Relaxed structures: GaSc5N6

The amount of C in GaSc5N6 was varied, by putting it in place of one N atom (site 3 of 3) in cells of 48 and 12 atoms. In each cell the atoms and the lattice relaxed.

C substituting for N (site 3 of 3) in GaSc5N6 (P-3m1), 4.17% C, relaxed in LDA (VASP):
{"group": "P3m1", "cell": {"a": 6.259, "c": 15.102}, "sites": [["C", "1a", 0, 0, 0.5732], ["Ga", "1c", "2/3", "1/3", 0.499], ["Ga", "3d", 0.1665, 0.333, 0.5024], ["N", "1a", 0, 0, 0.0845], ["N", "1b", "1/3", "2/3", 0.4244], ["N", "1b", "1/3", "2/3", 0.9151], ["N", "1c", "2/3", "1/3", 0.2536], ["N", "1c", "2/3", "1/3", 0.7462], ["N", "3d", 0.0001, 0.5001, 0.0846], ["N", "3d", 0.1667, 0.3335, 0.2541], ["N", "3d", 0.1669, 0.3339, 0.746], ["N", "3d", 0.3334, 0.1667, 0.9152], ["N", "3d", 0.3371, 0.1686, 0.4202], ["N", "3d", 0.5003, 0.0005, 0.5778], ["Sc", "1a", 0, 0, 0.3408], ["Sc", "1a", 0, 0, 0.8296], ["Sc", "1b", "1/3", "2/3", 0.1701], ["Sc", "1b", "1/3", "2/3", 0.6601], ["Sc", "1c", "2/3", "1/3", 0.0002], ["Sc", "3d", 0.0002, 0.5001, 0.3404], ["Sc", "3d", 0.0003, 0.5002, 0.8303], ["Sc", "3d", 0.1665, 0.3331, 0.0002], ["Sc", "3d", 0.3334, 0.1667, 0.1702], ["Sc", "3d", 0.3351, 0.1676, 0.6596]]}

C substituting for N (site 3 of 3) in GaSc5N6 (P-3m1), 16.7% C, spin-polarized, relaxed in LDA (VASP):
12
Lattice="3.1272 0 0 -1.5636 2.7082 0 0 0 15.3466" pbc="T T T"
Sc 0 0 0.036
N 1.564 0.903 1.287
Sc 0 1.805 2.602
N 0 0 3.85
Sc 1.564 0.903 5.174
N 0 1.805 6.378
Ga 0 0 7.636
C 1.564 0.903 8.808
Sc 0 1.805 10.245
N 0 0 11.503
Sc 1.564 0.903 12.818
N 0 1.805 14.069
